Relaxed structures: USbSe

Superlattices of USbSe and UAsSe were built with (100) interfaces. Each has n planes of Sb and then n of As, and n was varied. Each stands free: its atoms and lattice relaxed, so the two kinds of layer share one in-plane lattice. The two pure crystals are given unstrained, in the same structure.

U2SbAsSe2 (P-4m2), 1 + 1 superlattice, spin-polarized, relaxed in r2SCAN:
{"group": "P-4m2", "cell": {"a": 4.099, "c": 8.822}, "sites": [["As", "1a", 0, 0, 0], ["Sb", "1b", 0.5, 0.5, 0], ["Se", "2g", 0, 0.5, 0.6285], ["U", "2g", 0, 0.5, 0.2813]]}

U2SbAsSe2 (P21/m), 2 + 2 superlattice, spin-polarized, relaxed in r2SCAN:
{"group": "P2_1/m", "cell": {"a": 8.207, "b": 4.102, "c": 8.812, "beta": 90.39}, "sites": [["As", "2e", 0.3827, 0.25, 0.0009], ["Sb", "2e", 0.1349, 0.75, 0.0026], ["Se", "2e", 0.1276, 0.25, 0.6312], ["Se", "2e", 0.3758, 0.75, 0.3738], ["U", "2e", 0.1263, 0.25, 0.2868], ["U", "2e", 0.381, 0.75, 0.7247]]}
